Relaxed structures: In4As3Sb

The As and Sb atoms of In4As3Sb were arranged in different patterns on the sites that they share. All patterns used one cell of 16 atoms with 8 of these sites, and the atoms and the lattice relaxed.

In4As3Sb (Fmm2), relaxed in PBEsol (VASP):
{"group": "Fmm2", "cell": {"a": 8.776, "b": 8.784, "c": 12.36}, "sites": [["As", "4a", 0, 0, 0.5], ["As", "8b", 0.25, 0.25, 0.25], ["In", "8c", 0, 0.239, 0.3709], ["In", "8d", 0.239, 0, 0.6292], ["Sb", "4a", 0, 0, 0]]}
